Crystal record: Co2Ge3Si (Aem2)

This crystal was derived from Ni2Ge3Si (Aem2; itself made from NiGe2 by substitution) by replacing Ni by Co.

How was it computed?
The geometry is from r2SCAN (VASP, 500 eV cutoff) under symmetry constraints. Values from PBEsol (VASP) and the machine-learned potential PET-OMat-S follow a separate relaxation.

Computing times, on virtual CPUs of a shared Intel Xeon server
Method | k-points | One run
r2SCAN (VASP) | 6×6×6 | 3 min on 16 CPUs
PBEsol (VASP) | 6×6×6 | 4.8 min on 2 CPUs
PET-OMat-S | n/a | under 1 s on 1 CPU
One run is the wall time to compute the 12-atom cell from scratch, at fixed geometry with those k-points, plus any analysis of its bands, orbitals and charges, which differs between methods.

The properties listed below are for a state with no moment on Co. The density of states is a broadened average over interpolated bands, and can be 20% or more from the value at the Fermi level itself.

Where are the atoms?
data_Co2Ge3Si
_symmetry_space_group_name_H-M 'Aem2'
_symmetry_Int_Tables_number 39
_cell_length_a 5.527
_cell_length_b 10.738
_cell_length_c 5.514
_cell_angle_alpha 90
_cell_angle_beta 90
_cell_angle_gamma 90
loop_
_atom_site_label
_atom_site_fract_x
_atom_site_fract_y
_atom_site_fract_z
Si1 0.0805 0.25 0.4176
Co1 0.2457 0.1352 0.7457
Ge1 0.3985 0.25 0.1022
Ge2 0 0 0.4913
Ge3 0.5 0 0.4976

What does the calculation predict?
Method | Formation energy (eV/atom) | Volume per atom (Å³) | Bulk modulus (GPa) | Density of states within 0.4 eV of E_F (states/eV per atom)
r2SCAN | −0.090 | 13.64 | n/a | 0.36
PBEsol | −0.296 | 13.57 | n/a | 0.41
PET-OMat-S | −0.197 | 14.15 | 132 | n/a

It has no band gap in r2SCAN, and the states at the Fermi level are mainly Co d.

What is known of its stability?
At 0 K, PET-OMat-S finds no imaginary vibration at the zone centre.